CuSnSb2 (R3m)

CuSnSb2 was built from NiSnSb2 (R3m; itself made from GaSb by substitution) by replacing Ni by Cu.

Method
We optimised the atoms and lattice with plane-wave LDA in VASP, keeping the symmetry. For comparison we relaxed it with the machine-learned potential PET-OMat-S.

Computing times, on virtual CPUs of a shared server
Method | k-points | One run
LDA (VASP) | 11×11×11 | 4.3 min on 1 CPU
PET-OMat-S | n/a | under 1 s on 1 CPU
One run is the wall time to compute the 4-atom cell from scratch, at fixed geometry with those k-points, plus any analysis of its bands, orbitals and charges, which differs between methods.

The density of states is a broadened average over interpolated bands, and can be 20% or more from the value at the Fermi level itself. The Fermi velocity is from interpolated bands, which at times puts it 10 to 20% too low.

Properties
Property | Method and value
Formation energy (eV/atom) | LDA gives 0.134, PET-OMat-S gives 0.102
Volume per atom (Å³) | LDA gives 28.13, PET-OMat-S gives 30.26
Bulk modulus (GPa) | PET-OMat-S gives 44
Density of states at E_F (states/eV per atom) | LDA gives 0.36
Highest phonon at Γ (cm⁻¹) | PET-OMat-S gives 189
Mean Fermi velocity (10⁵ m/s) | LDA gives 6.6

It has no band gap in LDA, and the states at the Fermi level are mainly Sb p and Cu d.

Stability
At 0 K, local-orbital PBEsol in the program SIESTA finds no imaginary vibration at the zone centre. In LDA it is unstable against its elements.

Structure
The crystal is trigonal, R3m (No. 160, hexagonal axes), with a = 4.241 Å, c = 21.673 Å. Its sites are Cu 3a (0, 0, 0.0055); Sn 3a (0, 0, 0.4922); Sb 3a (0, 0, 0.3630), 3a (0, 0, 0.8893).